Relaxed structures: Pb6SnSe7

A uniaxial stress strained Pb6SnSe7 along [001]. Positive strain is tensile. The atoms and the rest of the lattice relaxed, so that the only stress is the imposed one.

Pb6SnSe7 (I4/mmm), -2% uniaxial strain along [001], relaxed in PBE:
{"group": "I4/mmm", "cell": {"a": 4.39, "c": 42.51}, "sites": [["Pb", "4e", 0, 0, 0.1423], ["Pb", "4e", 0, 0, 0.2858], ["Pb", "4e", 0, 0, 0.4291], ["Se", "2b", 0, 0, 0.5], ["Se", "4e", 0, 0, 0.0701], ["Se", "4e", 0, 0, 0.214], ["Se", "4e", 0, 0, 0.3573], ["Sn", "2a", 0, 0, 0]]}

Pb6SnSe7 (I4/mmm), -1% uniaxial strain along [001], relaxed in PBE:
{"group": "I4/mmm", "cell": {"a": 4.386, "c": 42.943}, "sites": [["Pb", "4e", 0, 0, 0.1424], ["Pb", "4e", 0, 0, 0.2858], ["Pb", "4e", 0, 0, 0.4291], ["Se", "2b", 0, 0, 0.5], ["Se", "4e", 0, 0, 0.07], ["Se", "4e", 0, 0, 0.214], ["Se", "4e", 0, 0, 0.3573], ["Sn", "2a", 0, 0, 0]]}

Pb6SnSe7 (I4/mmm), +1% uniaxial strain along [001], relaxed in PBE:
{"group": "I4/mmm", "cell": {"a": 4.378, "c": 43.811}, "sites": [["Pb", "4e", 0, 0, 0.1425], ["Pb", "4e", 0, 0, 0.2859], ["Pb", "4e", 0, 0, 0.4292], ["Se", "2b", 0, 0, 0.5], ["Se", "4e", 0, 0, 0.0699], ["Se", "4e", 0, 0, 0.2139], ["Se", "4e", 0, 0, 0.3573], ["Sn", "2a", 0, 0, 0]]}

Pb6SnSe7 (I4/mmm), +2% uniaxial strain along [001], relaxed in PBE:
{"group": "I4/mmm", "cell": {"a": 4.374, "c": 44.245}, "sites": [["Pb", "4e", 0, 0, 0.1425], ["Pb", "4e", 0, 0, 0.286], ["Pb", "4e", 0, 0, 0.4294], ["Se", "2b", 0, 0, 0.5], ["Se", "4e", 0, 0, 0.0698], ["Se", "4e", 0, 0, 0.2138], ["Se", "4e", 0, 0, 0.3573], ["Sn", "2a", 0, 0, 0]]}

Pb6SnSe7 (I4/mmm), +2% uniaxial strain along [001], other dimensions held, relaxed in PBE:
{"group": "I4/mmm", "cell": {"a": 4.382, "c": 44.245}, "sites": [["Pb", "4e", 0, 0, 0.1426], ["Pb", "4e", 0, 0, 0.286], ["Pb", "4e", 0, 0, 0.4294], ["Se", "2b", 0, 0, 0.5], ["Se", "4e", 0, 0, 0.0698], ["Se", "4e", 0, 0, 0.2138], ["Se", "4e", 0, 0, 0.3573], ["Sn", "2a", 0, 0, 0]]}
